Sn3C3Si2 (P3m1)

Sn3C3Si2 was built from Sn3Ge3Si2 (P3m1; itself made from Ge by substitution) by replacing Ge by C.

How was it computed?
The geometry is from PBE (GPAW, 550 eV cutoff) under symmetry constraints. Values from the machine-learned potential SevenNet-l3i5 follow a separate relaxation.

Computing times, on virtual CPUs of a shared server
Method | k-points | One run
PBE (GPAW) | 12×12×3 | 3.1 min on 2 CPUs
SevenNet-l3i5 | n/a | under 1 s on 1 CPU
One run is the wall time to compute the 8-atom cell from scratch, at fixed geometry with those k-points, plus any analysis of its bands, orbitals and charges, which differs between methods.

An atom moved by 1.1 Å as the cell relaxed, so its bonds may not be those that it was built with. The cell's proportions changed by 38% as it relaxed. A machine-learned potential finds that this structure, once disturbed, distorts and gains at least 7 meV per atom. The density of states is a broadened average over interpolated bands, and can be 20% or more from the value at the Fermi level itself. The formation energy's elemental references include diamond-cubic C.

Where are the atoms?
data_Sn3C3Si2
_symmetry_space_group_name_H-M 'P3m1'
_symmetry_Int_Tables_number 156
_cell_length_a 3.22
_cell_length_b 3.22
_cell_length_c 14.831
_cell_angle_alpha 90
_cell_angle_beta 90
_cell_angle_gamma 120
loop_
_atom_site_label
_atom_site_fract_x
_atom_site_fract_y
_atom_site_fract_z
Si1 0 0 0.0999
Si2 0.6667 0.3333 0.9304
C1 0 0 0.9728
C2 0.3333 0.6667 0.2484
C3 0.3333 0.6667 0.1469
Sn1 0 0 0.3268
Sn2 0 0 0.5276
Sn3 0.6667 0.3333 0.7471

What does the calculation predict?
Property | PBE | SevenNet-l3i5
Formation energy (eV/atom) | 0.302 | 0.274
Volume per atom (Å³) | 16.64 | 16.80
Density of states at E_F (states/eV per atom) | 0.19 | n/a

It has no band gap in PBE, and the states at the Fermi level are mainly Sn p and C p.

What is known of its stability?
At 0 K, SevenNet-l3i5 finds it unstable against strain. In PBE it is unstable against its elements.